Relaxed structures: MnNi3S4

Biaxial strain was applied to MnNi3S4 in the (110) plane. Positive strain is tensile. Indices refer to the conventional cell of the ordered crystal (P-43m). The atoms and the rest of the lattice relaxed, so that the only stress is the imposed one.

MnNi3S4 (P-43m), -0.75% biaxial strain in the (110) plane, relaxed in r2SCAN:
{"group": "Cmm2", "cell": {"a": 7.168, "b": 7.271, "c": 5.069}, "sites": [["Mn", "2b", 0, 0.5, 0.4994], ["Ni", "2b", 0, 0.5, 0.9995], ["Ni", "4c", 0.25, 0.25, 0.5018], ["S", "4d", 0.2443, 0.5, 0.7422], ["S", "4e", 0, 0.259, 0.2566]]}

MnNi3S4 (P-43m), -0.75% biaxial strain in the (110) plane, relaxed in PBEsol:
{"group": "Cmm2", "cell": {"a": 7.111, "b": 7.215, "c": 5.028}, "sites": [["Mn", "2b", 0, 0.5, 0.4993], ["Ni", "2b", 0, 0.5, 0.9994], ["Ni", "4c", 0.25, 0.25, 0.502], ["S", "4d", 0.2461, 0.5, 0.7438], ["S", "4e", 0, 0.2574, 0.2548]]}

MnNi3S4 (P-43m), -0.75% biaxial strain in the (110) plane, relaxed in HSE06:
{"group": "Cmm2", "cell": {"a": 7.158, "b": 7.261, "c": 5.061}, "sites": [["Mn", "2b", 0, 0.5, 0.4994], ["Ni", "2b", 0, 0.5, 0.9992], ["Ni", "4c", 0.25, 0.25, 0.502], ["S", "4d", 0.2417, 0.5, 0.7395], ["S", "4e", 0, 0.2617, 0.2592]]}

MnNi3S4 (P-43m), -1.5% biaxial strain in the (110) plane, relaxed in r2SCAN:
{"group": "Cmm2", "cell": {"a": 7.114, "b": 7.32, "c": 5.03}, "sites": [["Mn", "2b", 0, 0.5, 0.4987], ["Ni", "2b", 0, 0.5, 0.9989], ["Ni", "4c", 0.25, 0.25, 0.5038], ["S", "4d", 0.2465, 0.5, 0.7423], ["S", "4e", 0, 0.2601, 0.2551]]}

MnNi3S4 (P-43m), -1.5% biaxial strain in the (110) plane, relaxed in PBEsol:
{"group": "Cmm2", "cell": {"a": 7.057, "b": 7.266, "c": 4.99}, "sites": [["Mn", "2b", 0, 0.5, 0.4986], ["Ni", "2b", 0, 0.5, 0.9987], ["Ni", "4c", 0.25, 0.25, 0.5041], ["S", "4d", 0.2485, 0.5, 0.7439], ["S", "4e", 0, 0.2585, 0.2533]]}

MnNi3S4 (P-43m), -1.5% biaxial strain in the (110) plane, relaxed in HSE06:
{"group": "Cmm2", "cell": {"a": 7.104, "b": 7.312, "c": 5.023}, "sites": [["Mn", "2b", 0, 0.5, 0.4988], ["Ni", "2b", 0, 0.5, 0.9984], ["Ni", "4c", 0.25, 0.25, 0.504], ["S", "4d", 0.2441, 0.5, 0.7396], ["S", "4e", 0, 0.2629, 0.2578]]}

MnNi3S4 (P-43m), -2.25% biaxial strain in the (110) plane, relaxed in r2SCAN:
{"group": "Cmm2", "cell": {"a": 7.06, "b": 7.37, "c": 4.992}, "sites": [["Mn", "2b", 0, 0.5, 0.4979], ["Ni", "2b", 0, 0.5, 0.9983], ["Ni", "4c", 0.25, 0.25, 0.5059], ["S", "4d", 0.2489, 0.5, 0.7424], ["S", "4e", 0, 0.2611, 0.2536]]}

MnNi3S4 (P-43m), -2.25% biaxial strain in the (110) plane, relaxed in PBEsol:
{"group": "Cmm2", "cell": {"a": 7.004, "b": 7.318, "c": 4.952}, "sites": [["Mn", "2b", 0, 0.5, 0.4978], ["Ni", "2b", 0, 0.5, 0.9981], ["Ni", "4c", 0.25, 0.25, 0.5063], ["S", "4d", 0.2491, 0, 0.744], ["S", "4e", 0, 0.2597, 0.2517]]}

MnNi3S4 (P-43m), -2.25% biaxial strain in the (110) plane, relaxed in HSE06:
{"group": "Cmm2", "cell": {"a": 7.05, "b": 7.363, "c": 4.985}, "sites": [["Mn", "2b", 0, 0.5, 0.4981], ["Ni", "2b", 0, 0.5, 0.9976], ["Ni", "4c", 0.25, 0.25, 0.5062], ["S", "4d", 0.2465, 0.5, 0.7396], ["S", "4e", 0, 0.2641, 0.2563]]}

MnNi3S4 (P-43m), -2.25% biaxial strain in the (110) plane, other dimensions held, relaxed in r2SCAN:
{"group": "Cmm2", "cell": {"a": 7.06, "b": 7.222, "c": 4.992}, "sites": [["Mn", "2b", 0, 0.5, 0.4988], ["Ni", "2b", 0, 0.5, 0.9991], ["Ni", "4c", 0.25, 0.25, 0.5032], ["S", "4d", 0.2482, 0.5, 0.7447], ["S", "4e", 0, 0.2571, 0.2531]]}

MnNi3S4 (P-43m), -2.25% biaxial strain in the (110) plane, other dimensions held, relaxed in PBEsol:
{"group": "Cmm2", "cell": {"a": 7.004, "b": 7.165, "c": 4.952}, "sites": [["Mn", "2b", 0, 0.5, 0.4988], ["Ni", "2b", 0, 0.5, 0.999], ["Ni", "4c", 0.25, 0.25, 0.5034], ["S", "4d", 0.2497, 0, 0.7466], ["S", "4e", 0, 0.2552, 0.2511]]}

MnNi3S4 (P-43m), -2.25% biaxial strain in the (110) plane, other dimensions held, relaxed in HSE06:
{"group": "Cmm2", "cell": {"a": 7.05, "b": 7.212, "c": 4.985}, "sites": [["Mn", "2b", 0, 0.5, 0.4989], ["Ni", "2b", 0, 0.5, 0.9988], ["Ni", "4c", 0.25, 0.25, 0.5034], ["S", "4d", 0.2456, 0.5, 0.742], ["S", "4e", 0, 0.2598, 0.2558]]}
